Relaxed structures from a DFT study of K on Zr's site in ZrO2 (P42/nmc)

They can include metastable forms and reference structures, such as a clean host or a free molecule. Learned potentials proposed many of the starting structures, and made any amorphous part.

A periodic cell (1 K, 40 O and 19 Zr atoms, charge -3), relaxed in HSE06:
60
Lattice="3.6008 7.2017 -5.2272 3.6008 7.2017 5.2272 7.2017 -3.6008 -5.2272" pbc="T T T"
O 9.884 2.442 -8.191
O 8.213 4.559 -7.572
Zr 6.375 4.508 -6.504
Zr 9.945 4.541 -6.485
O 6.505 2.674 -5.627
O 9.713 2.722 -5.613
O 6.345 6.336 -5.486
O 9.855 6.351 -5.534
O 13.599 9.812 -5.529
O 8.076 8.131 -5.02
O 8.137 0.842 -4.902
O 4.749 4.459 -4.893
O 8.069 4.551 -4.914
O 11.471 8.158 -4.911
Zr 8.104 2.698 -3.953
Zr 8.114 -0.992 -3.93
Zr 4.395 2.696 -3.865
Zr 4.507 6.286 -3.933
Zr 11.684 6.324 -3.942
Zr 8.098 6.371 -3.927
Zr 8.108 9.903 -3.943
Zr 11.71 9.902 -3.899
O 6.284 2.67 -2.974
O 9.924 2.748 -2.965
O 9.926 10.197 -2.986
O 6.314 -0.685 -2.919
O 6.307 6.142 -2.933
O 9.896 6.102 -2.911
O 6.303 10.068 -2.93
O 2.615 2.686 -2.803
O 4.235 8.075 -2.568
O 8.384 8.143 -2.57
O 4.465 1.007 -2.334
O 8.12 1.043 -2.271
O 4.466 4.401 -2.277
O 8.091 4.384 -2.291
O 11.605 8.06 -2.332
O 8.144 11.829 -2.271
Zr 6.29 0.969 -1.357
Zr 9.919 4.417 -1.362
Zr 6.292 4.534 -1.358
Zr 6.328 11.671 -1.361
Zr 2.702 0.893 -1.301
Zr 2.638 4.489 -1.268
Zr 9.869 8.044 -1.254
K 6.308 8.103 -1.296
O 2.656 2.654 -0.253
O 6.18 2.783 -0.321
O 9.945 6.236 -0.303
O 6.316 6.026 -0.038
O 6.276 10.183 -0.033
O 0.922 0.853 0.203
O 8.303 4.438 0.292
O 4.244 4.536 0.341
O 4.33 8.094 0.336
O 8.277 8.111 0.338
Zr 8.128 6.267 1.277
Zr 4.609 6.299 1.356
O 6.394 6.325 2.416
O 4.542 8.007 2.887

A periodic cell (1 K, 40 O and 19 Zr atoms, charge -2, net moment 1 μB), relaxed in HSE06:
60
Lattice="3.6008 7.2017 -5.2272 3.6008 7.2017 5.2272 7.2017 -3.6008 -5.2272" pbc="T T T"
O 9.941 2.656 -8.073
O 11.244 5.019 -7.668
O 8.19 4.672 -7.522
Zr 6.369 4.482 -6.506
Zr 9.821 4.498 -6.329
O 6.448 2.662 -5.576
O 9.823 2.676 -5.476
O 6.449 6.29 -5.51
O 9.742 6.386 -5.543
O 13.578 9.757 -5.479
O 4.741 4.43 -4.973
O 8.035 8.227 -5.041
O 8.128 0.915 -4.921
O 8.119 4.507 -4.865
O 11.471 8.126 -4.898
Zr 8.172 -0.956 -4.054
Zr 4.501 6.134 -3.98
Zr 8.096 6.45 -3.976
Zr 4.394 2.604 -3.934
Zr 8.072 2.687 -3.868
Zr 11.689 6.317 -3.92
Zr 8.21 9.94 -3.887
Zr 11.783 9.885 -3.929
O 6.338 -0.591 -3.024
O 6.351 10.101 -3.002
O 2.639 2.565 -2.866
O 6.225 2.665 -2.929
O 9.924 2.696 -2.905
O 6.274 6.145 -2.942
O 9.873 6.068 -2.948
O 10.023 10.138 -2.929
O 8.397 8.134 -2.587
O 4.472 0.913 -2.374
O 4.405 4.417 -2.382
O 11.677 8.052 -2.36
O 8.105 1.075 -2.255
O 8.168 11.738 -2.341
O 8.051 4.311 -2.219
Zr 6.203 4.521 -1.383
K 6.243 8.106 -1.366
Zr 6.331 11.637 -1.408
Zr 2.688 0.87 -1.314
Zr 6.284 0.996 -1.328
Zr 9.879 4.407 -1.34
Zr 2.644 4.501 -1.254
Zr 9.911 8.043 -1.265
O 2.531 2.68 -0.356
O 10.128 6.226 -0.389
O 6.28 2.804 -0.273
O 6.34 6.016 -0.06
O 6.292 10.16 -0.07
O 4.328 4.487 0.245
O 1.029 0.756 0.332
O 8.28 8.036 0.281
O 4.319 8.097 0.349
O 8.42 4.471 0.368
Zr 8.011 6.25 1.307
Zr 4.532 6.29 1.328
O 6.304 6.326 2.398
O 4.503 7.971 2.938

A periodic cell (1 K, 40 O and 19 Zr atoms, charge -1), relaxed in DD-RSH-CAM:
60
Lattice="3.6008 7.2017 -5.2272 3.6008 7.2017 5.2272 7.2017 -3.6008 -5.2272" pbc="T T T"
O 9.869 2.487 -8.202
O 8.267 4.599 -7.631
Zr 6.406 4.48 -6.549
Zr 9.986 4.528 -6.458
O 6.51 2.662 -5.662
O 9.742 2.699 -5.596
O 6.434 6.296 -5.612
O 9.895 6.36 -5.487
O 13.537 9.95 -5.49
O 8.125 4.521 -4.985
O 8.08 8.077 -5.014
O 8.153 0.811 -4.934
O 4.684 4.494 -4.947
O 11.501 8.245 -4.912
Zr 8.144 2.667 -4.031
Zr 8.127 6.299 -3.966
Zr 11.675 6.431 -3.966
Zr 11.724 10.057 -3.976
Zr 8.255 -0.977 -3.869
Zr 4.34 2.721 -3.907
Zr 4.498 6.327 -3.937
Zr 8.17 9.769 -3.919
Zr 4.738 -0.847 -3.83
O 6.318 2.742 -3.028
O 6.316 6.092 -2.964
O 9.954 10.245 -3.03
O 9.873 2.719 -2.905
O 9.914 6.148 -2.86
O 6.411 10.094 -2.884
O 6.442 -0.698 -2.832
O 2.586 2.6 -2.813
O 8.4 8.172 -2.563
O 4.285 8.052 -2.528
O 4.409 4.314 -2.371
O 8.158 4.428 -2.443
O 4.564 1.001 -2.341
O 8.167 1.022 -2.274
O 11.613 8.046 -2.35
O 8.186 11.95 -2.264
Zr 6.336 4.316 -1.644
Zr 2.599 4.498 -1.351
Zr 9.885 4.499 -1.37
Zr 2.775 0.924 -1.29
Zr 6.366 0.927 -1.325
Zr 6.392 11.732 -1.334
K 6.313 7.961 -1.204
Zr 9.898 8.004 -1.234
O 6.145 2.766 -0.36
O 2.823 2.735 -0.24
O 5.341 5.525 -0.191
O 9.991 6.208 -0.211
O 6.266 10.181 -0.042
O 8.038 4.632 0.157
O 1.133 0.891 0.283
O 4.334 4.631 0.278
O 8.3 8.09 0.311
O 4.314 8.152 0.391
Zr 4.511 6.452 1.521
O 6.45 6.467 2.147
O 4.519 7.939 3.012

A periodic cell (1 K, 40 O and 19 Zr atoms, charge -2, net moment 1 μB), relaxed in DD-RSH-CAM:
60
Lattice="3.6008 7.2017 -5.2272 3.6008 7.2017 5.2272 7.2017 -3.6008 -5.2272" pbc="T T T"
O 9.889 2.48 -8.188
O 8.263 4.585 -7.593
Zr 6.408 4.485 -6.53
Zr 9.993 4.525 -6.46
O 6.476 2.662 -5.636
O 9.765 2.709 -5.596
O 6.427 6.305 -5.589
O 9.858 6.356 -5.531
O 13.527 9.881 -5.507
O 8.112 4.516 -4.951
O 8.069 8.096 -5.021
O 8.148 0.836 -4.905
O 4.724 4.49 -4.914
O 11.436 8.22 -4.88
Zr 8.13 2.678 -3.979
Zr 8.136 6.318 -3.961
Zr 11.691 6.397 -3.958
Zr 8.218 -1.006 -3.936
Zr 4.382 2.714 -3.896
Zr 4.503 6.298 -3.94
Zr 8.177 9.794 -3.935
Zr 11.741 9.999 -3.937
O 6.312 2.736 -2.998
O 6.319 6.118 -2.998
O 9.956 10.211 -3.001
O 6.408 -0.665 -2.89
O 9.899 2.729 -2.936
O 9.928 6.135 -2.89
O 6.38 10.086 -2.931
O 2.61 2.622 -2.837
O 4.269 8.085 -2.569
O 8.405 8.149 -2.569
O 8.148 4.438 -2.372
O 4.539 1.016 -2.345
O 8.154 1.054 -2.253
O 4.428 4.337 -2.319
O 11.628 8.056 -2.319
O 8.194 11.929 -2.246
Zr 6.319 4.419 -1.532
Zr 9.928 4.457 -1.375
Zr 6.386 11.717 -1.372
Zr 2.749 0.886 -1.335
Zr 6.34 0.955 -1.335
Zr 2.63 4.486 -1.3
K 6.315 8.046 -1.267
Zr 9.896 8.019 -1.245
O 2.683 2.663 -0.277
O 6.122 2.785 -0.349
O 9.991 6.219 -0.261
O 5.729 5.834 -0.23
O 6.271 10.211 -0.056
O 1.012 0.838 0.215
O 8.139 4.559 0.233
O 8.273 8.083 0.315
O 4.194 4.521 0.401
O 4.318 8.161 0.36
Zr 8.296 6.325 1.364
Zr 4.557 6.375 1.401
O 6.452 6.429 2.234
O 4.535 7.952 2.929

A periodic cell (1 K, 40 O and 19 Zr atoms, charge -3), relaxed in DD-RSH-CAM:
60
Lattice="3.6008 7.2017 -5.2272 3.6008 7.2017 5.2272 7.2017 -3.6008 -5.2272" pbc="T T T"
O 9.882 2.422 -8.205
O 8.22 4.565 -7.552
Zr 6.381 4.509 -6.499
Zr 9.945 4.545 -6.468
O 6.503 2.673 -5.633
O 9.709 2.723 -5.619
O 6.358 6.334 -5.497
O 9.85 6.358 -5.55
O 13.609 9.804 -5.548
O 8.064 8.139 -5.011
O 8.13 0.843 -4.889
O 4.761 4.458 -4.882
O 8.074 4.552 -4.895
O 11.448 8.164 -4.895
Zr 8.103 2.697 -3.954
Zr 8.112 -0.995 -3.938
Zr 4.392 2.699 -3.863
Zr 4.5 6.281 -3.942
Zr 11.678 6.335 -3.939
Zr 8.102 6.38 -3.935
Zr 8.112 9.907 -3.948
Zr 11.71 9.9 -3.899
O 6.281 2.671 -2.987
O 9.925 2.743 -2.977
O 9.93 10.208 -2.995
O 6.32 -0.665 -2.94
O 6.305 6.144 -2.942
O 9.893 6.081 -2.931
O 6.303 10.067 -2.941
O 2.608 2.677 -2.814
O 4.221 8.071 -2.565
O 8.396 8.147 -2.563
O 4.465 1.024 -2.324
O 8.123 1.048 -2.26
O 4.458 4.396 -2.269
O 8.088 4.377 -2.274
O 11.596 8.05 -2.315
O 8.151 11.83 -2.266
Zr 6.291 0.975 -1.361
Zr 9.918 4.414 -1.364
Zr 6.282 4.531 -1.374
Zr 6.333 11.668 -1.375
Zr 2.705 0.895 -1.298
Zr 2.632 4.487 -1.263
K 6.306 8.104 -1.298
Zr 9.868 8.043 -1.237
O 2.645 2.658 -0.267
O 6.172 2.793 -0.333
O 9.954 6.231 -0.316
O 6.326 6.012 -0.045
O 6.269 10.194 -0.041
O 0.934 0.847 0.213
O 8.329 4.434 0.314
O 4.334 8.094 0.345
O 8.273 8.108 0.346
O 4.235 4.539 0.352
Zr 8.135 6.26 1.285
Zr 4.615 6.299 1.363
O 6.401 6.337 2.408
O 4.543 7.993 2.899

A periodic cell (1 K, 40 O and 19 Zr atoms, charge -2, net moment 1 μB), relaxed in DD-RSH-CAM:
60
Lattice="3.6008 7.2017 -5.2272 3.6008 7.2017 5.2272 7.2017 -3.6008 -5.2272" pbc="T T T"
O 9.97 2.659 -8.081
O 11.239 5.08 -7.62
O 8.206 4.694 -7.518
Zr 6.373 4.478 -6.524
Zr 9.823 4.516 -6.314
O 6.513 2.66 -5.628
O 9.798 2.682 -5.488
O 6.426 6.273 -5.509
O 9.759 6.409 -5.528
O 13.602 9.75 -5.484
O 4.764 4.391 -4.968
O 8.006 8.211 -5.02
O 8.127 0.901 -4.922
O 8.142 4.524 -4.861
O 11.464 8.163 -4.903
O 4.65 7.957 -4.848
Zr 8.178 -0.955 -4.035
Zr 4.526 6.108 -4.008
Zr 8.099 6.445 -3.967
Zr 4.363 2.595 -3.909
Zr 8.067 2.685 -3.89
Zr 11.671 6.352 -3.949
Zr 8.214 9.942 -3.898
Zr 11.817 9.887 -3.908
O 6.329 -0.567 -3.048
O 6.223 2.654 -2.965
O 6.358 10.107 -3.004
O 10.033 10.19 -2.984
O 2.598 2.523 -2.88
O 9.909 2.677 -2.914
O 6.279 6.134 -2.939
O 9.883 6.071 -2.94
O 8.424 8.149 -2.58
O 4.462 0.925 -2.354
O 4.397 4.386 -2.378
O 11.683 8.069 -2.364
O 8.099 1.071 -2.263
O 8.167 11.749 -2.334
O 8.046 4.297 -2.219
Zr 6.199 4.517 -1.392
K 6.251 8.109 -1.36
Zr 6.326 11.641 -1.427
Zr 2.678 0.866 -1.301
Zr 6.279 1.007 -1.341
Zr 9.867 4.396 -1.34
Zr 9.925 8.022 -1.253
Zr 2.645 4.51 -1.238
O 2.53 2.684 -0.362
O 10.118 6.207 -0.381
O 6.212 2.796 -0.313
O 6.353 6.007 -0.068
O 6.275 10.179 -0.072
O 4.313 4.507 0.259
O 8.296 8.043 0.295
O 8.414 4.451 0.366
O 4.31 8.1 0.377
Zr 8.007 6.238 1.293
Zr 4.53 6.296 1.354
O 6.315 6.329 2.39
O 4.488 7.898 2.989

A periodic cell (40 O and 20 Zr atoms), relaxed in HSE06:
60
Lattice="3.6008 7.2017 -5.2272 3.6008 7.2017 5.2272 7.2017 -3.6008 -5.2272" pbc="T T T"
O 9.903 2.702 -8.121
O 8.112 4.518 -7.554
Zr 6.313 4.501 -6.528
Zr 9.913 4.507 -6.529
O 6.31 2.698 -5.506
O 9.924 2.707 -5.51
O 6.327 6.307 -5.51
O 9.906 6.303 -5.505
O 13.511 9.899 -5.506
O 8.129 0.909 -4.939
O 4.522 4.506 -4.938
O 8.1 4.498 -4.94
O 8.121 8.113 -4.94
O 11.712 8.097 -4.937
Zr 8.109 -0.901 -3.929
Zr 4.499 2.697 -3.926
Zr 8.103 2.704 -3.906
Zr 4.502 6.296 -3.91
Zr 8.102 6.305 -3.928
Zr 11.697 6.303 -3.904
Zr 8.108 9.908 -3.908
Zr 11.706 9.901 -3.925
O 6.317 -0.887 -2.89
O 2.707 2.707 -2.894
O 6.299 2.693 -2.891
O 9.912 2.715 -2.895
O 6.31 6.312 -2.898
O 9.898 6.298 -2.888
O 6.302 9.909 -2.895
O 9.915 9.915 -2.891
O 4.504 0.896 -2.324
O 8.109 0.916 -2.323
O 4.504 4.513 -2.326
O 8.102 4.495 -2.325
O 4.508 8.101 -2.329
O 8.109 8.115 -2.323
O 11.704 8.096 -2.327
O 8.111 11.701 -2.323
Zr 2.703 0.9 -1.305
Zr 6.305 0.906 -1.304
Zr 2.699 4.504 -1.299
Zr 6.301 4.504 -1.305
Zr 9.905 4.499 -1.302
Zr 6.307 8.101 -1.305
Zr 9.903 8.1 -1.298
Zr 6.309 11.698 -1.304
O 2.702 2.699 -0.283
O 6.326 2.706 -0.278
O 6.303 6.302 -0.285
O 9.929 6.302 -0.277
O 6.335 9.902 -0.284
O 0.91 0.893 0.287
O 4.508 4.499 0.287
O 8.123 4.507 0.287
O 4.514 8.111 0.284
O 8.114 8.094 0.289
Zr 4.506 6.306 1.303
Zr 8.113 6.299 1.324
O 6.302 6.306 2.332
O 4.507 8.114 2.9

A periodic cell (40 O and 20 Zr atoms), relaxed in DD-RSH-CAM:
60
Lattice="3.6008 7.2017 -5.2272 3.6008 7.2017 5.2272 7.2017 -3.6008 -5.2272" pbc="T T T"
O 9.913 2.703 -8.14
O 8.118 4.514 -7.548
Zr 6.32 4.5 -6.536
Zr 9.92 4.512 -6.53
O 6.328 2.699 -5.523
O 9.919 2.708 -5.529
O 6.328 6.304 -5.529
O 9.915 6.31 -5.522
O 13.525 9.9 -5.524
O 8.136 0.904 -4.931
O 4.526 4.499 -4.93
O 8.106 4.504 -4.932
O 8.12 8.111 -4.931
O 11.72 8.103 -4.929
Zr 8.116 -0.903 -3.927
Zr 4.5 2.694 -3.923
Zr 8.105 2.705 -3.92
Zr 4.506 6.291 -3.924
Zr 8.105 6.307 -3.929
Zr 11.697 6.307 -3.913
Zr 8.114 9.912 -3.921
Zr 11.712 9.903 -3.923
O 6.318 -0.884 -2.907
O 2.705 2.705 -2.911
O 6.305 2.687 -2.91
O 9.91 2.715 -2.912
O 6.31 6.312 -2.916
O 9.904 6.298 -2.905
O 6.312 9.916 -2.912
O 9.917 9.92 -2.909
O 4.505 0.902 -2.315
O 8.113 0.909 -2.314
O 4.507 4.506 -2.32
O 8.105 4.498 -2.317
O 4.514 8.115 -2.321
O 8.113 8.112 -2.315
O 11.708 8.102 -2.318
O 8.117 11.71 -2.315
Zr 2.705 0.901 -1.306
Zr 6.307 0.911 -1.312
Zr 2.701 4.506 -1.302
Zr 6.303 4.509 -1.309
Zr 9.907 4.497 -1.309
Zr 6.314 8.103 -1.312
Zr 9.907 8.096 -1.3
Zr 6.314 11.697 -1.311
O 2.714 2.701 -0.301
O 6.321 2.708 -0.294
O 6.31 6.306 -0.304
O 9.93 6.298 -0.293
O 6.335 9.899 -0.3
O 0.923 0.895 0.297
O 4.512 4.507 0.294
O 8.126 4.505 0.293
O 4.508 8.11 0.293
O 8.125 8.097 0.297
Zr 4.508 6.31 1.307
Zr 8.119 6.299 1.316
O 6.311 6.305 2.312
O 4.51 8.104 2.909

A periodic cell (1 K, 40 O and 19 Zr atoms, charge -1), relaxed in r2SCAN:
60
Lattice="3.6008 7.2017 -5.2272 3.6008 7.2017 5.2272 7.2017 -3.6008 -5.2272" pbc="T T T"
O 9.873 2.523 -8.169
O 8.255 4.588 -7.66
Zr 6.398 4.479 -6.549
Zr 9.989 4.533 -6.472
O 6.495 2.658 -5.644
O 9.782 2.705 -5.561
O 6.418 6.302 -5.584
O 9.901 6.362 -5.469
O 13.542 9.954 -5.462
O 8.155 0.817 -4.963
O 4.677 4.484 -4.972
O 8.121 4.52 -5.01
O 8.097 8.083 -5.036
O 11.539 8.24 -4.95
Zr 8.142 2.662 -4.026
Zr 8.131 6.307 -3.961
Zr 11.683 6.431 -3.968
Zr 11.72 10.049 -3.974
Zr 8.248 -0.975 -3.87
Zr 4.349 2.707 -3.915
Zr 4.501 6.32 -3.929
Zr 8.159 9.784 -3.914
Zr 4.722 -0.85 -3.836
O 6.317 2.715 -3.009
O 9.947 10.224 -3.007
O 9.875 2.711 -2.875
O 6.326 6.102 -2.944
O 6.402 10.081 -2.854
O 6.431 -0.721 -2.808
O 2.595 2.624 -2.791
O 9.926 6.172 -2.83
O 8.373 8.152 -2.569
O 8.171 4.427 -2.472
O 4.313 8.058 -2.533
O 4.555 0.997 -2.365
O 4.425 4.345 -2.384
O 11.617 8.091 -2.387
O 8.162 1.019 -2.307
O 8.176 11.924 -2.294
Zr 6.359 4.326 -1.625
Zr 2.61 4.508 -1.353
Zr 9.888 4.497 -1.357
Zr 2.768 0.927 -1.292
Zr 6.361 0.937 -1.328
Zr 9.895 7.994 -1.254
Zr 6.384 11.721 -1.32
K 6.314 7.939 -1.19
O 6.156 2.769 -0.334
O 2.825 2.738 -0.214
O 5.36 5.541 -0.192
O 9.996 6.206 -0.184
O 6.268 10.146 -0.041
O 8.005 4.644 0.119
O 1.117 0.891 0.265
O 4.324 4.607 0.266
O 8.291 8.084 0.293
O 4.321 8.156 0.374
Zr 4.49 6.453 1.506
O 6.43 6.457 2.172
O 4.518 7.971 2.987
